Relaxed structures: GaN

Films of GaN with (10-10) faces were cut to different thicknesses. Each has the bulk's composition, and bare surfaces. The in-plane lattice was held at the bulk's, and all atoms relaxed.

The (10-10) surface of GaN (P63mc), 5.5 Å film, relaxed in PBEsol:
8
Lattice="3.1826 0 0 0 5.1854 0 0 0 16.675" pbc="T T F"
N 1.591 3.281 6.515
Ga 1.591 5.071 6.833
Ga 0 2.614 7.222
N 0 0.701 7.394
N 0 3.294 9.281
Ga 0 0.021 9.453
Ga 1.591 2.478 9.842
N 1.591 0.688 10.16

The (10-10) surface of GaN (P63mc), 8.3 Å film, relaxed in PBEsol:
12
Lattice="3.1826 0 0 0 5.1854 0 0 0 19.4313" pbc="T T F"
N 1.591 3.257 6.517
Ga 1.591 5.05 6.789
Ga 0 2.633 7.306
N 0 0.691 7.401
Ga 0 0.018 9.322
N 0 3.258 9.252
Ga 1.591 2.611 10.109
N 1.591 0.665 10.179
N 1.591 3.284 12.03
Ga 1.591 0.041 12.125
Ga 0 2.457 12.642
N 0 0.665 12.914

The (10-10) surface of GaN (P63mc), 11.0 Å film, relaxed in PBEsol:
16
Lattice="3.1826 0 0 0 5.1854 0 0 0 22.1876" pbc="T T F"
N 1.591 3.25 6.516
Ga 1.591 5.043 6.781
Ga 0 2.633 7.32
N 0 0.686 7.403
Ga 0 0.003 9.304
N 0 3.247 9.254
Ga 1.591 2.622 10.149
N 1.591 0.665 10.176
Ga 1.591 0.029 12.039
N 1.591 3.257 12.012
N 0 0.655 12.934
Ga 0 2.596 12.883
N 0 3.279 14.785
Ga 0 0.04 14.868
Ga 1.591 2.45 15.406
N 1.591 0.657 15.671

The (10-10) surface of GaN (P63mc), 13.8 Å film, relaxed in PBEsol:
20
Lattice="3.1826 0 0 0 5.1854 0 0 0 24.9439" pbc="T T F"
N 1.591 3.246 6.516
Ga 1.591 5.039 6.78
Ga 0 2.63 7.322
N 0 0.683 7.403
N 0 3.243 9.254
Ga 0 5.184 9.301
N 1.591 0.662 10.176
Ga 1.591 2.622 10.157
Ga 1.591 0.016 12.025
N 1.591 3.25 12.013
N 0 0.657 12.931
Ga 0 2.609 12.919
Ga 0 0.029 14.787
N 0 3.255 14.767
Ga 1.591 2.591 15.642
N 1.591 0.65 15.69
N 1.591 3.276 17.541
Ga 1.591 0.038 17.622
Ga 0 2.446 18.164
N 0 0.654 18.428
